Relaxed structures: Sn6PAs3

Hydrostatic pressure was applied to Sn6PAs3. The atoms and the lattice relaxed at each pressure.

Sn6PAs3 (R-3m), at 0.5 GPa, relaxed in PBEsol:
{"group": "R-3m", "cell": {"a": 9.301, "c": 11.633}, "sites": [["As", "9d", 0, 0.5, 0.5], ["P", "3b", 0, 0, 0.5], ["Sn", "18h", 0.0093, 0.5047, 0.2524]]}

Sn6PAs3 (R-3m), at 1 GPa, relaxed in PBEsol:
{"group": "R-3m", "cell": {"a": 9.266, "c": 11.608}, "sites": [["As", "9d", 0, 0.5, 0.5], ["P", "3b", 0, 0, 0.5], ["Sn", "18h", 0.0094, 0.5047, 0.2526]]}

Sn6PAs3 (R-3m), at 2 GPa, relaxed in PBEsol:
{"group": "R-3m", "cell": {"a": 9.196, "c": 11.565}, "sites": [["As", "9d", 0, 0.5, 0.5], ["P", "3b", 0, 0, 0.5], ["Sn", "18h", 0.0097, 0.5048, 0.2532]]}
